Fe4TeSO12 (Cmmm)

Fe4TeSO12 was modelled from Fe2TeO6 (P42/mnm) by replacing 50% of the Te by Se in an ordered pattern, then replacing Se by S.

The DFT code relaxed the cell in PBEsol, with the DFT code's soft PAW datasets, plane waves to 420 eV, Gaussian smearing of 0.1 eV. That geometry also served for the hybrid HSEsol and r2SCAN. A copy was also relaxed with the machine-learned potential PET-OMat-S.

Computing times, on virtual CPUs of a shared Intel Xeon (Granite Rapids) server
Method | k-points | One run
PBEsol | 7×7×4 | 1.9 min on 4 CPUs
r2SCAN | 7×7×4 | 3.9 min on 2 CPUs
HSEsol | 4×4×2 | 7.4 min on 2 CPUs
PET-OMat-S | n/a | under 1 s on 1 CPU
One run is the wall time to compute the 18-atom cell from scratch, at fixed geometry with those k-points, plus any analysis of its bands, orbitals and charges, which differs between methods.

The density of states is a broadened average over interpolated bands, and can be 20% or more from the value at the Fermi level itself. The formation energy's elemental references include the S8 molecule. Bulk Fe4TeSO12 was computed with parallel spins. At its relaxed geometry under PBEsol, the lower of two antiparallel starts ends within 15 meV per magnetic atom, so the true order is left open.

The crystal is orthorhombic, Cmmm (No. 65), with a = 6.190 Å, b = 6.392 Å, c = 8.527 Å. Its sites are O 8o (0.200, 0, 0.316), 8n (0, 0.324, 0.144), 4g (0.217, 0, 0), 4j (0, 0.317, 1/2); Fe 4l (0, 1/2, 0.320), 4k (0, 0, 0.151); S 2b (0, 1/2, 0); Te 2d (0, 0, 1/2).

Formation energy (eV/atom): PBEsol gives −1.121
Spin moment per atom (μB): PBEsol gives 0.47, HSEsol gives 0.56, r2SCAN gives 0.77
Volume per atom (Å³): PBEsol gives 9.37, PET-OMat-S gives 10.44
Bulk modulus (GPa): PET-OMat-S gives 170
Density of states within 0.4 eV of E_F (states/eV per atom): PBEsol gives 0.51, r2SCAN gives 0.26

It has no band gap in PBEsol, and the states at the Fermi level are mainly Fe d.

At 0 K, PET-OMat-S finds no imaginary vibration in a supercell of 72 atoms.